Computed properties of Hf3TiSSe7 (Cm)

Hf3TiSSe7 was built from Hf3ZrSSe7 (Cm; itself made from HfSe2 by substitution) by replacing Zr by Ti.

The geometry is from PBE+D3(BJ) (VASP, 450 eV cutoff) under symmetry constraints. Single-point runs followed with the hybrid HSEsol (VASP) and r2SCAN+rVV10 (VASP).

Computing times, on virtual CPUs of a shared server
Method | k-points | One run
PBE+D3(BJ) (VASP) | 5×5×5 | 5.8 min on 2 CPUs
r2SCAN+rVV10 (VASP) | 5×5×5 | 5.9 min on 8 CPUs
HSEsol (VASP) | 3×3×3 | 11 min on 16 CPUs
One run is the wall time to compute the 12-atom cell from scratch, at fixed geometry with those k-points, plus any analysis of its bands, orbitals and charges, which differs between methods.

The HSEsol k-mesh misses a band edge, which was reached by a step of 0.09 eV along the PBE+D3(BJ) bands. The formation energy's elemental references include the S8 molecule.

data_Hf3TiSSe7
_symmetry_space_group_name_H-M 'Cm'
_symmetry_Int_Tables_number 8
_cell_length_a 11.981
_cell_length_b 7.293
_cell_length_c 8.705
_cell_angle_alpha 90
_cell_angle_beta 133.47
_cell_angle_gamma 90
loop_
_atom_site_label
_atom_site_fract_x
_atom_site_fract_y
_atom_site_fract_z
S1 0.454 0 0.668
Se1 0.5352 0 0.3357
Se2 0.2121 0.2429 0.1603
Se3 0.0305 0 0.3211
Se4 0.2876 0.2575 0.8368
Se5 0.9701 0 0.6724
Ti1 0.0039 0 0.007
Hf1 0.4983 0 0.9956
Hf2 0.2543 0.2499 0.5029

Hf has 1 S at 2.52 to 2.53 and 5 Se at 2.63 to 2.68 Å; Ti has 6 Se at 2.53 to 2.65 Å.

Property | Method and value
Band gap (eV) | PBE+D3(BJ) gives 0.02, HSEsol gives 0.60, r2SCAN+rVV10 gives 0.27
Formation energy (eV/atom) | PBE+D3(BJ) gives −1.316
Volume per atom (Å³) | PBE+D3(BJ) gives 23.00